Ru3Cu2Si5 (R-3m)

This crystal was built from Ru3Co2Al5 (R-3m; itself made from RuAl by substitution) by replacing Al by Si, then replacing Co by Cu.

How was it computed?
VASP relaxed the cell in r2SCAN, with PBE PAW potentials (Si, Cu, Ru_pv), a 500 eV cutoff, Gaussian smearing of 0.1 eV. A copy was also relaxed with PBEsol (VASP) and the machine-learned potential PET-OMat-S.

Computing times, on virtual CPUs of a shared AMD EPYC server
Method | k-points | One run
r2SCAN (VASP) | 9×9×9 | not given
r2SCAN (GPAW) | 9×9×9 | 25 min on 8 CPUs
PBEsol (VASP) | 9×9×9 | not given
PET-OMat-S | n/a | under 1 s on 1 CPU
One run is the wall time to compute the 10-atom cell from scratch, at fixed geometry with those k-points, plus any analysis of its bands, orbitals and charges, which differs between methods.

A machine-learned potential finds that this structure, once disturbed, distorts and gains at least 121 meV per atom. The density of states is a broadened average over interpolated bands, and can be 20% or more from the value at the Fermi level itself.

What does the calculation predict?
Method | Formation energy (eV/atom) | Volume per atom (Å³) | Density of states at E_F (states/eV per atom)
r2SCAN | −0.132 | 12.45 | 0.51
PBEsol | −0.241 | 12.42 | 0.57
PET-OMat-S | −0.147 | 12.77 | n/a

It has no band gap in r2SCAN.

What is known of its stability?
At 0 K, PET-OMat-S finds it unstable against strain.

Where are the atoms?
data_Ru3Cu2Si5
_symmetry_space_group_name_H-M 'R-3m'
_symmetry_Int_Tables_number 166
_cell_length_a 4.105
_cell_length_b 4.105
_cell_length_c 25.605
_cell_angle_alpha 90
_cell_angle_beta 90
_cell_angle_gamma 120
loop_
_atom_site_label
_atom_site_fract_x
_atom_site_fract_y
_atom_site_fract_z
Si1 0 0 0.4009
Si2 0 0 0.202
Si3 0 0 0
Cu1 0 0 0.1004
Ru1 0 0 0.5
Ru2 0 0 0.3011